Relaxed structures: PdCo3

Biaxial strain was applied to PdCo3 in the (0001) plane. Positive strain is tensile. Indices refer to the conventional cell of the ordered crystal (R-3m). On the cubic axes of the simpler crystal in which Co and Pd aren't told apart, (0001) is of the type {111}. The atoms and the rest of the lattice relaxed, so that the only stress is the imposed one.

PdCo3 (R-3m), -0.75% biaxial strain in the (0001) plane, spin-polarized, relaxed in PBE (VASP):
{"group": "R-3m", "cell": {"a": 2.576, "c": 25.158}, "sites": [["Co", "3a", 0, 0, 0], ["Co", "6c", 0, 0, 0.2551], ["Pd", "3b", 0, 0, 0.5]]}

PdCo3 (R-3m), -1.5% biaxial strain in the (0001) plane, spin-polarized, relaxed in PBE (VASP):
{"group": "R-3m", "cell": {"a": 2.556, "c": 25.286}, "sites": [["Co", "3a", 0, 0, 0], ["Co", "6c", 0, 0, 0.2552], ["Pd", "3b", 0, 0, 0.5]]}

PdCo3 (R-3m), -2.25% biaxial strain in the (0001) plane, spin-polarized, relaxed in PBE (VASP):
{"group": "R-3m", "cell": {"a": 2.537, "c": 25.407}, "sites": [["Co", "3a", 0, 0, 0], ["Co", "6c", 0, 0, 0.2552], ["Pd", "3b", 0, 0, 0.5]]}

PdCo3 (R-3m), -2.25% biaxial strain in the (0001) plane, other dimensions held, spin-polarized, relaxed in PBE (VASP):
{"group": "R-3m", "cell": {"a": 2.537, "c": 25.028}, "sites": [["Co", "3a", 0, 0, 0], ["Co", "6c", 0, 0, 0.2551], ["Pd", "3b", 0, 0, 0.5]]}
